Computed properties of ZrSn3S6Te2 (Cm)

The starting structure is that of SnS2 (Fd-3m), with 1/4 of the Sn replaced by Zr and 1/4 of the S replaced by Te in one ordered arrangement.

How was it computed?
PBE: plane-wave DFT (VASP), gave the structure
PET-OMAD-S: machine-learned potential, relaxed for itself
r2SCAN: meta-GGA DFT (GPAW), at the PBE geometry

Computing times, on virtual CPUs of a shared server
Method | k-points | One run
PBE (VASP) | 5×5×5 | not given
r2SCAN (GPAW) | 5×5×5 | 11 min on 8 CPUs
PET-OMAD-S | n/a | under 1 s on 1 CPU
One run is the wall time to compute the 12-atom cell from scratch, at fixed geometry with those k-points, plus any analysis of its bands, orbitals and charges, which differs between methods.

The density of states is a broadened average over interpolated bands, and can be 20% or more from the value at the Fermi level itself. The formation energy's elemental references include the S8 molecule.

Where are the atoms?
data_ZrSn3S6Te2
_symmetry_space_group_name_H-M 'Cm'
_symmetry_Int_Tables_number 8
_cell_length_a 13.174
_cell_length_b 8.129
_cell_length_c 7.313
_cell_angle_alpha 90
_cell_angle_beta 122.59
_cell_angle_gamma 90
loop_
_atom_site_label
_atom_site_fract_x
_atom_site_fract_y
_atom_site_fract_z
S1 0.1147 0.2768 0.6276
S2 0.3904 0 0.1363
S3 0.3666 0 0.6064
S4 0.1338 0.2772 0.1336
Zr1 0.5927 0 0.8565
Sn1 0.3793 0.2326 0.3689
Sn2 0.6287 0 0.3858
Te1 0.8928 0 0.6825
Te2 0.8734 0 0.0724

What does the calculation predict?
Property | Method and value
Formation energy (eV/atom) | PBE gives −0.532, PET-OMAD-S gives −0.579
Volume per atom (Å³) | PBE gives 27.49, PET-OMAD-S gives 25.53
Bulk modulus (GPa) | PET-OMAD-S gives 34
Density of states within 0.4 eV of E_F (states/eV per atom) | PBE gives 0.22, r2SCAN gives 0.18

It has no band gap in PBE, and the states at the Fermi level are mainly S p, Te p and Sn s.

What is known of its stability?
At 0 K, PET-OMAD-S finds no imaginary vibration at the zone centre.